Computed properties of MoCuZn2 (P4/mmm)

This crystal was modelled from NbCuZn2 (P4/mmm) by replacing Nb by Mo.

Method
Structure relaxed by r2SCAN in a DFT program. Relaxed separately: PBEsol.

Computing times, on virtual CPUs of a shared Intel Xeon server
Method | k-points | One run
r2SCAN | 14×14×5 | 54 s on 1 CPU
PBEsol | 14×14×5 | 30 s on 1 CPU
r2SCAN+SOC | 14×14×5 | 89 s on 1 CPU
HISS | 11×11×4 | 66 s on 2 CPUs
One run is the wall time to compute the 4-atom cell from scratch, at fixed geometry with those k-points, plus any analysis of its bands, orbitals and charges, which differs between methods.

The plasma energy is the unscreened one, from the bands' slopes on the Fermi surface, which was sampled on a fine grid of its own, and not on the k-mesh. It is not the plasmon's energy, which is shifted by transitions between bands. Among metals that have been measured, Drude fits to optical data mostly come within 10% of such values for simple and noble metals. They are up to about 40% lower for transition metals and their compounds, and lower still for strongly correlated ones. The mean over directions is a root mean square. The resistivity is only the part that phonons cause in a perfect, ordered crystal, by the Boltzmann equation with harmonic phonons and no thermal expansion. In tests, half of 74 compounds measured 1.1 to 2 times r2SCAN's value, or 1.2 to 2.1 times PBEsol's, in part from their defects. A quarter measured more, carbides often several times as much, and a few about a third less than was computed. The mean over directions is the inverse of the mean conductivity, and is near a polycrystal's value. A review of the runs doubts the resistivity from phonons at 300 K (mean over directions) from PBEsol and r2SCAN, as the k-mesh, or the interpolation on it, may be too coarse.

Properties
Method | Formation energy (eV/atom) | Volume per atom (Å³) | Resistivity from phonons at 300 K (mean over directions), in μΩ cm | Drude plasma energy (mean over directions), in eV
r2SCAN | −0.007 | 13.48 | n/a | 6.33
PBEsol | −0.004 | 13.28 | 8.07 | 6.31

It has no band gap in r2SCAN. It has none in HISS either.

Stability
At 0 K, r2SCAN finds an imaginary vibration in a supercell of 288 atoms, which may only come from too few k-points, though PBEsol finds no imaginary vibration in a supercell of 200 atoms.

Structure
{"space_group": "P4/mmm (No. 123)", "abc_angstrom": [2.632, 2.632, 7.784], "angles": [90, 90, 90], "sites": [["Cu", "1b", 0, 0, 0.5], ["Zn", "2h", 0.5, 0.5, 0.2678], ["Mo", "1a", 0, 0, 0]]}